Crystal record: Ba3Cr2O6 (I4/mmm)

The starting structure is that of Ba3In2O6 (I4/mmm), with In replaced by Cr.

Method
VASP relaxed the atoms and the lattice in PBE+U, with PBE PAW potentials (O, Cr_pv, Ba_sv_GW), a 520 eV cutoff, Gaussian smearing of 0.05 eV, U = 3.7 eV on Cr d and 6×6×6 k-points along the computed cell's own vectors. r2SCAN was run once at that geometry, with no U, from the same starting spins. Its potential for Cr has the 3p shell in the core. The spins are collinear and spin–orbit coupling is left out, so no moment has an orbital part. An atom's moment is the part within a sphere round it, so the atoms' moments needn't add up to the cell's. In a test, such moments on V to Ni lay typically 0.2 to 0.4 μB from measured ordered moments. In a test, a search of spin orders like the one below ended with antiparallel spins for three in four known antiferromagnets, and with parallel ones for seven in eight ferromagnets.

Computing times, on virtual CPUs of a shared Intel Xeon server
Method | k-points | Work | Runs | Total CPU time
PBE+U (VASP) | 6×6×6 | 1 cell of 11 atoms, relaxed | 6 | 3.1 h
r2SCAN (VASP) | 6×6×6 | 1 cell of 11 atoms, fixed geometry | 1 | 26 min
A total includes any relaxation, mostly from another method's geometry, and further runs for band edges, spin states, other properties or references, whose cells and meshes can differ.

The PBE+U formation energy is against the pure elements, each relaxed by the same method but with no U on Cr. It includes the fitted corrections of Wang et al. (2021) that the Materials Project uses: −0.687 eV for each O and −1.999 eV for each Cr. In a test on known compounds, such values lay typically 0.05 eV per atom from measured enthalpies, and over 0.18 in one case of ten. It doesn't show whether the crystal is stable against other compounds.

Results
Net spin moment of the 11-atom cell: PBE+U gives 6.00 μB, r2SCAN gives 6.00 μB
Formation energy: PBE+U gives −2.691 eV/atom
Volume: PBE+U gives 15.94 Å³ per atom

In PBE+U the state given has parallel spins, and a gap at the computed k-points. Its spins started with sizes of 4 μB on Cr. The crystal was first relaxed from a start with parallel spins, and two other patterns of signs were then tried at that geometry. The first state is the one given. The nearest other had antiparallel spins that cancel, and lay within 1 meV per atom of Cr of it, above or below. So small a difference leaves the true order open. The relaxation kept the symmetry of the atoms and their starting spins. Any distortions of under 0.02 Å were then averaged out.

Structure
The crystal is tetragonal (I4/mmm). Its 11-atom cell in JSON:
{"lattice_angstrom": [[0.0, -4.042, 0.0], [-4.042, 0.0, 0.0], [2.021, -2.021, -10.7332]], "species": ["O", "O", "O", "O", "O", "O", "Cr", "Cr", "Ba", "Ba", "Ba"], "fractional": [[0.8078, 0.1922, 0.3845], [0.1922, 0.8078, 0.6155], [0.4124, 0.0876, 0.1751], [0.9124, 0.5876, 0.1751], [0.5876, 0.9124, 0.8249], [0.0876, 0.4124, 0.8249], [0.8969, 0.1031, 0.2062], [0.1031, 0.8969, 0.7938], [0.6815, 0.3185, 0.637], [0.3185, 0.6815, 0.363], [0.5, 0.5, 0.0]]}

Spin moments in μB, in the same order of atoms:
PBE+U: −0.02 −0.02 −0.02 −0.02 −0.02 −0.02 2.92 2.92 0.00 0.00 0.00
r2SCAN: 0.02 0.02 0.00 0.00 0.00 0.00 2.83 2.83 0.00 0.00 0.00